Relaxed structures: Co4PtNi2Al

In Co4PtNi2Al, every Co atom was replaced by Cu or Ir. Each began in the structure of Co4PtNi2Al, and the atoms and the lattice relaxed within its symmetry.

Ir4PtNi2Al (R-3m), held on the lattice of Co4PtNi2Al, relaxed in PBEsol (VASP):
{"group": "R-3m", "cell": {"a": 4.001, "c": 19.677}, "sites": [["Al", "3b", 0, 0, 0.5], ["Ir", "6c", 0, 0, 0.1286], ["Ir", "6c", 0, 0, 0.3819], ["Ni", "6c", 0, 0, 0.2529], ["Pt", "3a", 0, 0, 0]]}
